Relaxed structures: W3GeSi5

In W3GeSi5, every Ge atom was replaced by V or Pt. Each began in the structure of W3GeSi5, and the atoms and the lattice relaxed within its symmetry.

W3PtSi5 (Imm2), held on the lattice of W3GeSi5, relaxed in PBE (VASP):
{"group": "Imm2", "cell": {"a": 3.249, "b": 9.757, "c": 7.931}, "sites": [["Pt", "2b", 0, 0.5, 0.6662], ["Si", "2b", 0, 0.5, 0.3413], ["Si", "4d", 0, 0.1599, 0.3295], ["Si", "4d", 0, 0.1678, 0.6684], ["W", "2b", 0, 0.5, 0.0106], ["W", "4d", 0, 0.1798, 0.9931]]}
